Monoclinic ZrTa2Nb3N6 from first principles

ZrTa2Nb3N6 was derived from TiTa2Nb3N6 (C2/m; itself made from NbN by substitution) by replacing Ti by Zr.

The geometry is from PBE (VASP, 520 eV cutoff) under symmetry constraints. Values from the machine-learned potential PET-OMAD-S follow a separate relaxation.

Computing times, on virtual CPUs of a shared server
Method | k-points | One run
PBE (VASP) | 10×5×10 | 3.6 min on 8 CPUs
PET-OMAD-S | n/a | under 1 s on 1 CPU
One run is the wall time to compute the 12-atom cell from scratch, at fixed geometry with those k-points, plus any analysis of its bands, orbitals and charges, which differs between methods.

A machine-learned potential finds that this structure, once disturbed, distorts and gains at least 45 meV per atom. The density of states is a broadened average over interpolated bands, and can be 20% or more from the value at the Fermi level itself.

data_ZrTa2Nb3N6
_symmetry_space_group_name_H-M 'C2/m'
_symmetry_Int_Tables_number 12
_cell_length_a 13.707
_cell_length_b 3.124
_cell_length_c 6.328
_cell_angle_alpha 90
_cell_angle_beta 102.51
_cell_angle_gamma 90
loop_
_atom_site_label
_atom_site_fract_x
_atom_site_fract_y
_atom_site_fract_z
N1 0.1652 0 0.1034
N2 0.1729 0 0.593
N3 0.4958 0 0.2499
Zr1 0 0 0
Nb1 0.3268 0 0.1468
Nb2 0 0 0.5
Ta1 0.3404 0 0.6543

Formation energy (eV/atom): PBE gives −1.086, PET-OMAD-S gives −1.290
Volume per atom (Å³): PBE gives 11.02, PET-OMAD-S gives 10.70
Bulk modulus (GPa): PET-OMAD-S gives 280
Density of states within 0.4 eV of E_F (states/eV per atom): PBE gives 0.43

It has no band gap in PBE, and the states at the Fermi level are mainly Nb d and Ta d. Local-orbital LDA in the program SIESTA disagrees on the formation energy, giving −1.732 eV/atom.

At 0 K, PET-OMAD-S finds it unstable, with imaginary vibration at the zone centre (down to 80i cm⁻¹).